Relaxed structures: AgCoO2

The amount of Zn in AgCoO2 was varied, by putting it in place of one Co atom in cells of 48 and 16 atoms. In each cell the atoms and the lattice relaxed.

Zn substituting for Co in AgCoO2 (P63/mmc), 8.33% Zn, spin-polarized, relaxed in PBE (VASP):
{"group": "P31m", "cell": {"a": 5.037, "c": 24.8}, "sites": [["Ag", "1a", 0, 0, 0.7504], ["Ag", "2b", "1/3", "2/3", 0.7503], ["Ag", "3c", 0, 0.3368, 0.2489], ["Ag", "3c", 0, 0.6631, 0.5011], ["Ag", "3c", 0, 0.6666, 0.9997], ["Co", "1a", 0, 0, 0.1242], ["Co", "2b", "1/3", "2/3", 0.1243], ["Co", "2b", "1/3", "2/3", 0.375], ["Co", "3c", 0, 0.3332, 0.6257], ["Co", "3c", 0, 0.3333, 0.875], ["O", "1a", 0, 0, 0.664], ["O", "1a", 0, 0, 0.8368], ["O", "2b", "1/3", "2/3", 0.664], ["O", "2b", "1/3", "2/3", 0.8368], ["O", "3c", 0, 0.3326, 0.1625], ["O", "3c", 0, 0.3618, 0.3342], ["O", "3c", 0, 0.6383, 0.4158], ["O", "3c", 0, 0.6663, 0.086], ["O", "3c", 0, "2/3", 0.9132], ["O", "3c", 0, 0.6673, 0.5876], ["Zn", "1a", 0, 0, 0.375]]}

Zn substituting for Co in AgCoO2 (P63/mmc), 25% Zn, spin-polarized, relaxed in PBE (VASP):
16
Lattice="2.935 0 0 -1.4675 2.5417 0 0 0 24.7519" pbc="T T T"
O 0 0 2.116
Co 0 1.694 3.056
O 1.467 0.847 3.991
Ag 1.467 0.847 6.112
O 1.467 0.847 8.149
Zn 0 1.694 9.281
O 0 0 10.413
Ag 0 0 12.451
O 0 0 14.574
Co 1.467 0.847 15.508
O 0 1.694 16.449
Ag 0 1.694 18.584
O 0 1.694 20.72
Co 1.467 0.847 21.658
O 0 0 22.597
Ag 0 0 24.732
